Relaxed structures: V9W4

One point defect at a time was put into V9W4: V vacancy (6-fold site); W vacancy (15-fold site); W vacancy (16-fold site). The perfect cell has 52 atoms. Its lattice was held, and the atoms relaxed.

V9W4 (R-3m), relaxed in r2SCAN:
{"group": "R-3m", "cell": {"a": 4.9, "c": 26.492}, "sites": [["V", "3a", 0, 0, 0], ["V", "6c", 0, 0, 0.4563], ["V", "18h", 0.0028, 0.5014, 0.4096], ["W", "6c", 0, 0, 0.1675], ["W", "6c", 0, 0, 0.3523]]}

V9W4 (R-3m), relaxed in PBEsol:
{"group": "R-3m", "cell": {"a": 4.87, "c": 26.331}, "sites": [["V", "3a", 0, 0, 0], ["V", "6c", 0, 0, 0.4567], ["V", "18h", 0.003, 0.5015, 0.4095], ["W", "6c", 0, 0, 0.1676], ["W", "6c", 0, 0, 0.3523]]}

A neutral V vacancy (6-fold site) in V9W4 (R-3m), 52-atom cell, relaxed in r2SCAN:
{"group": "R-3m", "cell": {"a": 9.8, "c": 26.492}, "sites": [["V", "6c", 0, 0, 0.4567], ["V", "9e", 0, 0.5, 0], ["V", "18h", 0.0082, 0.5041, 0.5442], ["V", "18h", 0.0823, 0.1647, 0.0676], ["V", "18h", 0.0825, 0.165, 0.2552], ["V", "36i", 0.0021, 0.252, 0.59], ["W", "6c", 0, 0, 0.1609], ["W", "6c", 0, 0, 0.3522], ["W", "18h", 0.0023, 0.5011, 0.8315], ["W", "18h", 0.0115, 0.5058, 0.3525]]}

A neutral V vacancy (6-fold site) in V9W4 (R-3m), 52-atom cell, relaxed in PBEsol:
{"group": "R-3m", "cell": {"a": 9.741, "c": 26.331}, "sites": [["V", "6c", 0, 0, 0.4568], ["V", "9e", 0, 0.5, 0], ["V", "18h", 0.0088, 0.5044, 0.544], ["V", "18h", 0.0822, 0.1645, 0.0676], ["V", "18h", 0.0823, 0.1647, 0.2551], ["V", "36i", 0.0021, 0.252, 0.5901], ["W", "6c", 0, 0, 0.1609], ["W", "6c", 0, 0, 0.3521], ["W", "18h", 0.0021, 0.5011, 0.8314], ["W", "18h", 0.0113, 0.5057, 0.3525]]}

A neutral W vacancy (15-fold site) in V9W4 (R-3m), 52-atom cell, relaxed in r2SCAN:
{"group": "R3m", "cell": {"a": 9.8, "c": 26.492}, "sites": [["V", "3a", 0, 0, 0.4574], ["V", "3a", 0, 0, 0.5437], ["V", "3a", 0, 0, 0.9984], ["V", "9b", 0.0831, 0.1662, 0.2575], ["V", "9b", 0.0846, 0.1691, 0.0757], ["V", "9b", 0.1631, 0.0816, 0.7428], ["V", "9b", 0.1655, 0.0828, 0.922], ["V", "9b", 0.1671, 0.3342, 0.3336], ["V", "9b", 0.1731, 0.3463, 0.7903], ["V", "9b", 0.1733, 0.3466, 0.8761], ["V", "18c", 0.0001, 0.2509, 0.4101], ["V", "18c", 0.0033, 0.2523, 0.5907], ["W", "3a", 0, 0, 0.1671], ["W", "3a", 0, 0, 0.3525], ["W", "3a", 0, 0, 0.6486], ["W", "9b", 0.1673, 0.3346, 0.6853], ["W", "9b", 0.1675, 0.3349, 0.9814], ["W", "9b", 0.1682, 0.3363, 0.1661], ["W", "9b", 0.1714, 0.3428, 0.501]]}

A neutral W vacancy (15-fold site) in V9W4 (R-3m), 52-atom cell, relaxed in PBEsol:
{"group": "R3m", "cell": {"a": 9.741, "c": 26.331}, "sites": [["V", "3a", 0, 0, 0.0016], ["V", "3a", 0, 0, 0.4563], ["V", "3a", 0, 0, 0.5426], ["V", "9b", 0.0011, 0.5005, 0.9998], ["V", "9b", 0.0124, 0.5062, 0.543], ["V", "9b", 0.0126, 0.5063, 0.4574], ["V", "9b", 0.0817, 0.1633, 0.257], ["V", "9b", 0.0829, 0.1657, 0.078], ["V", "9b", 0.1661, 0.0831, 0.7426], ["V", "9b", 0.1692, 0.0846, 0.9243], ["V", "18c", 0.0826, 0.4159, 0.2566], ["V", "18c", 0.0843, 0.4143, 0.0759], ["W", "3a", 0, 0, 0.3512], ["W", "3a", 0, 0, 0.6476], ["W", "3a", 0, 0, 0.8328], ["W", "9b", 0.0013, 0.5006, 0.648], ["W", "9b", 0.0014, 0.5007, 0.3519], ["W", "9b", 0.003, 0.5015, 0.1673], ["W", "9b", 0.0095, 0.5047, 0.8323]]}

A neutral W vacancy (16-fold site) in V9W4 (R-3m), 52-atom cell, relaxed in r2SCAN:
{"group": "R3m", "cell": {"a": 9.8, "c": 26.492}, "sites": [["V", "3a", 0, 0, 0.0389], ["V", "3a", 0, 0, 0.4993], ["V", "3a", 0, 0, 0.9585], ["V", "9b", 0.0837, 0.1673, 0.7581], ["V", "9b", 0.0848, 0.1696, 0.5764], ["V", "9b", 0.1638, 0.0819, 0.2422], ["V", "9b", 0.1672, 0.3344, 0.2896], ["V", "9b", 0.1676, 0.3351, 0.3777], ["V", "9b", 0.1695, 0.0848, 0.4231], ["V", "9b", 0.1702, 0.3404, 0.8332], ["V", "18c", 0.0005, 0.2491, 0.9096], ["V", "18c", 0.0023, 0.249, 0.0904], ["W", "3a", 0, 0, 0.3318], ["W", "3a", 0, 0, 0.6676], ["W", "3a", 0, 0, 0.8521], ["W", "9b", 0.0023, 0.5011, 0.3326], ["W", "9b", 0.1673, 0.3347, 0.4812], ["W", "9b", 0.168, 0.3359, 0.0008], ["W", "9b", 0.1709, 0.3419, 0.1864]]}

A neutral W vacancy (16-fold site) in V9W4 (R-3m), 52-atom cell, relaxed in PBEsol:
{"group": "R3m", "cell": {"a": 9.741, "c": 26.331}, "sites": [["V", "3a", 0, 0, 0.042], ["V", "3a", 0, 0, 0.5007], ["V", "3a", 0, 0, 0.9605], ["V", "9b", 0.0011, 0.5005, 0.0434], ["V", "9b", 0.0015, 0.5008, 0.9559], ["V", "9b", 0.0073, 0.5037, 0.5], ["V", "9b", 0.0819, 0.1638, 0.7577], ["V", "9b", 0.0847, 0.1694, 0.5769], ["V", "9b", 0.1673, 0.0836, 0.242], ["V", "9b", 0.1694, 0.0847, 0.4237], ["V", "18c", 0.0845, 0.4176, 0.7572], ["V", "18c", 0.0868, 0.4174, 0.5761], ["W", "3a", 0, 0, 0.1481], ["W", "3a", 0, 0, 0.3323], ["W", "3a", 0, 0, 0.6681], ["W", "9b", 0.0013, 0.5007, 0.8521], ["W", "9b", 0.002, 0.501, 0.3324], ["W", "9b", 0.0081, 0.504, 0.147], ["W", "9b", 0.1675, 0.3349, 0.0008]]}
